Relaxed structures: Si3P4

In Si3P4, a fraction x of the Si atoms was replaced by Ge. Every composition used one cell of 28 atoms with 12 of these sites, and the atoms and the lattice relaxed.

Si3P4 (P31c), relaxed in r2SCAN (our DFT code):
{"group": "P31c", "cell": {"a": 9.683, "c": 7.061}, "sites": [["P", "2a", 0, 0, 0.2371], ["P", "2b", "1/3", "2/3", 0.1083], ["P", "6c", 0.0209, 0.6626, 0.7452], ["P", "6c", 0.0553, 0.3671, 0.4255], ["Si", "6c", 0.0767, 0.258, 0.6986], ["Si", "6c", 0.0837, 0.5714, 0]]}

Si3P4 (P31c), relaxed in N12 (VASP):
{"group": "P31c", "cell": {"a": 9.542, "c": 6.934}, "sites": [["P", "2a", 0, 0, 0.2358], ["P", "2b", "1/3", "2/3", 0.1119], ["P", "6c", 0.0179, 0.6636, 0.7479], ["P", "6c", 0.0576, 0.3703, 0.4222], ["Si", "6c", 0.0761, 0.2585, 0.6963], ["Si", "6c", 0.0839, 0.5719, 0.0021]]}

Si7Ge5P16 (P1), relaxed in PBEsol (our DFT code):
28
Lattice="9.6902 0.0532 -0.0245 -4.7991 8.3959 -0.0352 -0.0177 -0.0397 7.038" pbc="T T T"
Si 1.748 4.301 -0.025
Si 0.377 7.713 -0.031
Ge -1.925 4.804 0.057
P 0.13 5.634 0.808
Ge 2.125 0.576 1.324
Si 8.003 1.593 1.283
Si 4.297 6.279 1.345
P 6.413 0.101 1.747
P 9.587 0.056 1.7
P 1.68 2.832 1.731
P 6.41 5.662 1.831
P -1.254 3.184 2.835
P 2.672 5.803 2.868
P -1.441 7.697 2.86
Si 2.856 3.631 3.461
Si 6.485 4.163 3.498
Ge 5.116 0.716 3.564
P 4.804 2.906 4.325
Ge -0.55 2.158 4.827
Si -2.611 7.693 4.788
Ge 3.334 6.825 4.863
P 1.62 2.895 5.242
P -4.7 8.361 5.237
P -3.123 5.574 5.269
P 1.678 8.396 5.348
P 3.368 0.483 6.379
P 7.411 2.587 6.388
P 3.734 5.151 6.479

Si7Ge5P16 (P1), relaxed in N12 (VASP):
28
Lattice="9.6538 0.0584 -0.0238 -4.7764 8.3552 -0.0197 -0.0173 -0.0264 7.014" pbc="T T T"
Ge -1.909 4.789 0.049
P 0.133 5.615 0.753
Ge 2.096 0.595 1.349
Si 7.967 1.565 1.305
Si 4.308 6.254 1.374
P 6.334 0.145 1.698
P 9.543 0.052 1.689
P 1.74 2.852 1.711
P 6.383 5.589 1.804
P -1.3 3.098 2.87
P 2.748 5.773 2.905
P -1.456 7.741 2.913
Si 2.858 3.626 3.449
Ge 5.097 0.727 3.535
Si 6.462 4.148 3.476
P 4.795 2.903 4.252
Ge -0.52 2.153 4.849
Si -2.613 7.648 4.811
Ge 3.317 6.823 4.881
P 1.606 2.975 5.206
P -3.054 5.53 5.218
P -4.673 8.323 5.232
P 1.628 8.333 5.319
P 3.312 0.417 6.395
P 7.467 2.611 6.423
P 3.678 5.197 6.51
Si 1.727 4.267 6.992
Si 0.352 7.65 6.979

SiGe5P8 (Cc), relaxed in r2SCAN (our DFT code):
{"group": "Cc", "cell": {"a": 9.915, "b": 17.141, "c": 7.2, "beta": 90.51}, "sites": [["Ge", "4a", 0.0286, 0.4589, 0.5029], ["Ge", "4a", 0.1729, 0.2547, 0.5012], ["Ge", "4a", 0.2198, 0.037, 0.3011], ["Ge", "4a", 0.3319, 0.4075, 0.8074], ["Ge", "4a", 0.447, 0.37, 0.3082], ["P", "4a", 0.1622, 0.4981, 0.7503], ["P", "4a", 0.1661, 0.1722, 0.7557], ["P", "4a", 0.1788, 0.1681, 0.2414], ["P", "4a", 0.2815, 0.3399, 0.0804], ["P", "4a", 0.3428, 0.0351, 0.58], ["P", "4a", 0.3789, 0.3106, 0.5839], ["P", "4a", 0.4947, 0.168, 0.891], ["P", "4a", 0.4976, 0.5, 0.7416], ["Si", "4a", 0.2972, 0.2133, 0.0015]]}

SiGe5P8 (Cc), relaxed in PBEsol (our DFT code):
{"group": "Cc", "cell": {"a": 9.833, "b": 16.998, "c": 7.107, "beta": 90.63}, "sites": [["Ge", "4a", 0.0547, 0.1307, 0.1851], ["Ge", "4a", 0.1681, 0.094, 0.6856], ["Ge", "4a", 0.2791, 0.4642, 0.1924], ["Ge", "4a", 0.3262, 0.2454, 0.0049], ["Ge", "4a", 0.4713, 0.0404, 0.0018], ["P", "4a", 0.0033, 0, 0.7564], ["P", "4a", 0.0054, 0.3323, 0.6225], ["P", "4a", 0.1146, 0.1941, 0.9055], ["P", "4a", 0.1537, 0.4597, 0.9098], ["P", "4a", 0.2275, 0.1607, 0.4101], ["P", "4a", 0.3294, 0.3338, 0.2672], ["P", "4a", 0.3316, 0.0009, 0.2558], ["P", "4a", 0.3321, 0.3327, 0.7523], ["Si", "4a", 0.203, 0.2873, 0.504]]}

Ge3P4 (P31c), relaxed in r2SCAN (our DFT code):
{"group": "P31c", "cell": {"a": 9.953, "c": 7.223}, "sites": [["Ge", "6c", 0.0744, 0.2583, 0.6932], ["Ge", "6c", 0.0828, 0.5721, 0.9983], ["P", "2a", 0, 0, 0.255], ["P", "2b", "1/3", "2/3", 0.1167], ["P", "6c", 0.0057, 0.6664, 0.7521], ["P", "6c", 0.0677, 0.3786, 0.417]]}

Ge3P4 (P31c), relaxed in PBEsol (our DFT code):
{"group": "P31c", "cell": {"a": 9.866, "c": 7.127}, "sites": [["Ge", "6c", 0.0727, 0.259, 0.6862], ["Ge", "6c", 0.0816, 0.5718, 0.0042], ["P", "2a", 0, 0, 0.2529], ["P", "2b", "1/3", "2/3", 0.1301], ["P", "6c", 0.0003, 0.6704, 0.26], ["P", "6c", 0.0783, 0.3875, 0.4064]]}

Ge3P4 (P31c), relaxed in N12 (VASP):
{"group": "P31c", "cell": {"a": 9.854, "c": 7.138}, "sites": [["Ge", "6c", 0.0737, 0.2585, 0.6913], ["Ge", "6c", 0.0825, 0.5728, 0.0002], ["P", "2a", 0, 0, 0.2545], ["P", "2b", "1/3", "2/3", 0.1185], ["P", "6c", 0.0037, 0.6677, 0.754], ["P", "6c", 0.0687, 0.3805, 0.4146]]}
